Computed properties of FePdPt3Ni (P4mm)

FePdPt3Ni was derived from FeCoPt3Ni (P4mm; itself made from CoPt by substitution) by replacing Co by Pd.

How was it computed?
VASP relaxed the cell in PBEsol, with PBE PAW potentials (Fe, Ni, Pd, Pt), a 500 eV cutoff, Gaussian smearing of 0.1 eV. That geometry also served for r2SCAN (Quantum ESPRESSO). A copy was also relaxed with the machine-learned potential PET-OMat-S.

Computing times, on virtual CPUs of a shared Intel Xeon server
Method | k-points | One run
PBEsol (VASP) | 14×14×4 | not given
r2SCAN (Quantum ESPRESSO) | 14×14×4 | 18 min on 16 CPUs
PET-OMat-S | n/a | under 1 s on 1 CPU
PBEsol+DMFT (w2dynamics) | 18×18×4 | not given
One run is the wall time to compute the 6-atom cell from scratch, at fixed geometry with those k-points, plus any analysis of its bands, orbitals and charges, which differs between methods. DMFT's k-points and times are for primitive cells, which can have fewer atoms, and one run covers its bands and all the iterations of its loop.

The density of states is a broadened average over interpolated bands, and can be 20% or more from the value at the Fermi level itself. Bulk FePdPt3Ni was computed with parallel spins. At its relaxed geometry under PBEsol, the lower of two antiparallel starts ends within 15 meV per magnetic atom, so the true order is left open.

Where are the atoms?
data_FePdPt3Ni
_symmetry_space_group_name_H-M 'P4mm'
_symmetry_Int_Tables_number 99
_cell_length_a 2.701
_cell_length_b 2.701
_cell_length_c 11.242
_cell_angle_alpha 90
_cell_angle_beta 90
_cell_angle_gamma 90
loop_
_atom_site_label
_atom_site_fract_x
_atom_site_fract_y
_atom_site_fract_z
Fe1 0 0 0.3272
Pd1 0 0 0.669
Ni1 0 0 0.0037
Pt1 0.5 0.5 0.1644
Pt2 0.5 0.5 0.4866
Pt3 0.5 0.5 0.8491

What is known of its stability?
At 0 K, PET-OMat-S finds no imaginary vibration at the zone centre.

What does the calculation predict?
Formation energy (eV/atom): PBEsol gives −0.131, PET-OMat-S gives −0.152
Spin moment per atom (μB): PBEsol gives 0.81, r2SCAN gives 0.67
Volume per atom (Å³): PBEsol gives 13.67, PET-OMat-S gives 14.25
Bulk modulus (GPa): PET-OMat-S gives 185
Density of states at E_F (states/eV per atom): PBEsol gives 1.26, r2SCAN gives 1.31

It has no band gap in PBEsol, and the states at the Fermi level are mainly Pt d and Ni d. Dynamical mean-field theory (PBEsol+DMFT in w2dynamics; U = 6.6 eV and J = 0.82 eV on Fe d; U = 8.5 eV and J = 0.93 eV on Ni d; U = 5.1 eV and J = 0.7 eV on Pd d) describes the paramagnet at 600 K. Such results depend on U and J. The paramagnet is a bad metal, in which d electrons of Fe scatter too strongly to form quasiparticles, so it has no mass enhancement. It has unscreened d moments of up to 2.6 μB.